Orthorhombic Re2SeTe3 from first principles

This crystal was modelled from Mo2SeTe3 (Imm2; itself made from MoTe2 by substitution) by replacing Mo by Re.

How was it computed?
rev-vdW-DF2: plane-wave DFT (VASP), gave the structure
r2SCAN+rVV10: meta-GGA DFT (VASP), at the rev-vdW-DF2 geometry

Computing times, on virtual CPUs of a shared server
Method | k-points | One run
rev-vdW-DF2 (VASP) | 9×9×9 | 5.8 min on 12 CPUs
r2SCAN+rVV10 (VASP) | 9×9×9 | 9.8 min on 12 CPUs
One run is the wall time to compute the 12-atom cell from scratch, at fixed geometry with those k-points, plus any analysis of its bands, orbitals and charges, which differs between methods.

A machine-learned potential finds that this structure, once disturbed, distorts and gains at least 45 meV per atom. The density of states is a broadened average over interpolated bands, and can be 20% or more from the value at the Fermi level itself.

What does the calculation predict?
Property | rev-vdW-DF2 | r2SCAN+rVV10
Formation energy (eV/atom) | 0.092 | n/a
Volume per atom (Å³) | 24.09 | n/a
Density of states within 0.4 eV of E_F (states/eV per atom) | 0.56 | 0.51

It has no band gap in rev-vdW-DF2, and the states at the Fermi level are mainly Re d.

What is known of its stability?
In rev-vdW-DF2 it is unstable against its elements.

Where are the atoms?
Orthorhombic, Imm2 (No. 44), with a = 3.377 Å, b = 27.166 Å, c = 6.301 Å
Se 4d (0, 0.3053, 0.330)
Re 2b (0, 1/2, 0.292), 4d (0, 0.2489, 0.653), 2a (0, 0, 0.405)
Te 4d (0, 0.0743, 0.680), 4d (0, 0.1844, 0.325), 4d (0, 0.4427, 0.664)